Relaxed structures: MgCdZn2O4

The amount of In in MgCdZn2O4 was varied, by putting it in place of one Zn atom (site 2 of 2) in cells of 32 and 16 atoms. In each cell the atoms and the lattice relaxed.

In substituting for Zn (site 2 of 2) in MgCdZn2O4 (Pm), 12.5% In, relaxed in PBEsol (VASP):
32
Lattice="-5.3998 0 5.8041 5.4478 0 5.8485 -5.4238 6.6745 -0.0222" pbc="T T T"
O -4.702 5.022 1.112
Zn -0.014 0 1.946
O -2.002 3.346 1.928
O -4.656 3.3 3.697
O 0.715 0 3.753
Mg -2.707 3.337 3.83
Mg -2.653 0 3.869
Mg 2.659 0 3.893
O -7.652 4.992 4.833
Cd -5.444 4.962 4.83
O -2.233 5.007 4.832
Cd -5.448 1.688 4.907
O -2.229 1.682 4.855
Cd -0.02 1.712 4.852
Cd -0.024 4.987 4.93
Zn -2.701 1.705 6.794
Zn 2.821 1.687 6.818
Zn -8.125 4.97 6.772
Zn -2.603 4.987 6.796
O -4.678 1.652 6.938
O 0.807 1.754 6.898
O -4.617 4.921 6.876
In 0.043 0 7.731
Zn -5.409 3.297 7.748
O -2.064 0 7.769
O 3.414 0 7.778
O -1.978 3.329 7.754
Zn 0.015 3.377 7.77
O -4.632 3.375 9.523
O 0.828 0 9.631
Mg -2.683 3.338 9.656
O -2.209 1.667 10.658

In substituting for Zn (site 2 of 2) in MgCdZn2O4 (Pm), 25% In, relaxed in PBEsol (VASP):
16
Lattice="-5.4942 3.359 -0.0134 5.4942 3.359 0.0134 -0.0147 -3.359 -5.8475" pbc="T T T"
Zn -2.714 1.692 -4.885
Zn 2.78 1.667 -4.871
O 0.78 -1.761 -4.756
O 0.78 1.761 -4.756
O -2.127 0 -3.88
In -0.009 0 -3.938
O 3.432 0 -3.896
Zn -0.047 3.359 -3.888
O 0.7 3.359 -2.087
O 0.818 0 -2.046
Mg -2.708 3.359 -1.969
Mg 2.655 3.359 -1.947
O -2.282 1.664 -0.989
O 3.213 1.695 -0.975
Cd -0.063 1.67 -0.942
Cd -0.063 5.048 -0.942
